Hexagonal NaAuI2 from first principles

This crystal was modelled from KAuCl2 (P63/mmc) by replacing Cl by I, then replacing K by Na.

Method
Structure relaxed by r2SCAN in our DFT code. Also run on that structure: the hybrid HSE06 (VASP). Relaxed separately: PBEsol (our DFT code) and the machine-learned potential PET-OMAD-S.

Computing times, on virtual CPUs of a shared AMD EPYC server
Method | k-points | One run
r2SCAN (our DFT code) | 6×6×2 | 46 s on 1 CPU
PBEsol (our DFT code) | 6×6×2 | 25 s on 1 CPU
MS2 (GPAW) | 6×6×2 | not given
rMGGAC (VASP) | 6×6×2 | not given
r2SCAN0 (our DFT code) | 3×3×1 | 68 s on 1 CPU
HSE06 (VASP) | 3×3×1 | not given
HSE06+BSE (VASP) | 5×5×2 | not given
PET-OMAD-S | n/a | under 1 s on 1 CPU
One run is the wall time to compute the 8-atom cell from scratch, at fixed geometry with those k-points, plus any analysis of its bands, orbitals and charges, which differs between methods. The time of a method with +BSE in its name includes its semilocal bands and screening, but not the run whose gap it borrows.

Spin-orbit coupling is left out of the properties listed below, though the crystal holds I. The formation energy's elemental references include the I2 molecule.

Properties
Property | Method and value
Band gap (eV) | r2SCAN gives 2.97, HSE06 gives 3.63, PBEsol gives 2.62
Formation energy (eV/atom) | r2SCAN gives −0.825, PBEsol gives −0.695, PET-OMAD-S gives −0.625
Volume per atom (Å³) | r2SCAN gives 41.75, PBEsol gives 41.96, PET-OMAD-S gives 41.87
Mean static permittivity | r2SCAN gives 4.6, PBEsol gives 4.9
Bulk modulus (GPa) | PBEsol gives 10
Harmonic-mean electron mass (m_e) | r2SCAN gives 0.379, PBEsol gives 0.372
Long-wavelength refractive index | r2SCAN gives 1.82, PBEsol gives 1.87
Shear modulus (GPa) | PBEsol gives 2
Debye temperature from elasticity (K) | PBEsol gives 67

In r2SCAN the gap is direct; the valence edge is mainly I p and Au d. r2SCAN0 typically makes a semiconductor's gap 0.7 eV too wide. The hybrid r2SCAN0 in our DFT code disagrees on the band gap, giving 4.61 eV. Excitons were added by the Bethe-Salpeter equation (HSE06+BSE, in VASP), on PBEsol bands moved rigidly to the gap of HSE06. In tests, such excitons' binding energies lay up to 35% above those of published calculations. The ions are held still. In a polar crystal their screening weakens the real binding, at times severalfold if it is well under 1 eV. The equation's k-mesh and limited bands can put its refractive index 5% off, or 10% near the absorption edge. HSE06's gap is often 1 to 3 eV too narrow in a wide-gap crystal, and about 1 eV in a thin film, which puts the excitons too low by as much, and an index up to 15% too high. In HSE06+BSE, the lowest direct exciton's binding energy is 0.73 eV and the mean refractive index at 589 nm is 2.17. The binding energy counts from the smallest direct gap, and that exciton is dark or weak.

Stability
At 0 K, r2SCAN finds a vibration that is very soft or unstable, though PBEsol finds no imaginary vibration at the zone centre.

Structure
The crystal is hexagonal, P63/mmc (No. 194), with a = 4.806 Å, c = 16.698 Å. Its sites are I 4f (1/3, 2/3, 0.0968); Na 2a (0, 0, 0); Au 2c (1/3, 2/3, 1/4). Na has 6 I at 3.21 Å.